Relaxed structures: BeCl2

A uniaxial stress strained BeCl2 along [1-100]. Positive strain is tensile. The atoms and the rest of the lattice relaxed, so that the only stress is the imposed one.

BeCl2 (P-3m1), -1.6% uniaxial strain along [1-100], relaxed in PBE+D3(BJ) (ABINIT) (doubtful):
{"group": "C2/m", "cell": {"a": 5.509, "b": 3.258, "c": 5.761, "beta": 90.28}, "sites": [["Be", "2a", 0, 0, 0], ["Cl", "4i", 0.1694, 0.5, 0.7817]]}

BeCl2 (P-3m1), -0.8% uniaxial strain along [1-100], relaxed in PBE+D3(BJ) (ABINIT) (doubtful):
{"group": "C2/m", "cell": {"a": 5.553, "b": 3.245, "c": 5.758, "beta": 90.15}, "sites": [["Be", "2a", 0, 0, 0], ["Cl", "4i", 0.1681, 0.5, 0.7818]]}

BeCl2 (P-3m1), +0.8% uniaxial strain along [1-100], relaxed in PBE+D3(BJ) (ABINIT) (doubtful):
{"group": "C2/m", "cell": {"a": 5.643, "b": 3.22, "c": 5.75, "beta": 90.17}, "sites": [["Be", "2a", 0, 0, 0], ["Cl", "4i", 0.1652, 0.5, 0.218]]}

BeCl2 (P-3m1), +1.6% uniaxial strain along [1-100], relaxed in PBE+D3(BJ) (ABINIT) (doubtful):
{"group": "C2/m", "cell": {"a": 5.688, "b": 3.209, "c": 5.748, "beta": 90.32}, "sites": [["Be", "2a", 0, 0, 0], ["Cl", "4i", 0.1635, 0.5, 0.2179]]}

BeCl2 (P-3m1), +1.6% uniaxial strain along [1-100], other dimensions held, relaxed in PBE+D3(BJ) (ABINIT) (doubtful):
{"group": "C2/m", "cell": {"a": 5.688, "b": 3.232, "c": 5.754, "beta": 90.0}, "sites": [["Be", "2a", 0, 0, 0], ["Cl", "4i", 0.1636, 0.5, 0.7827]]}
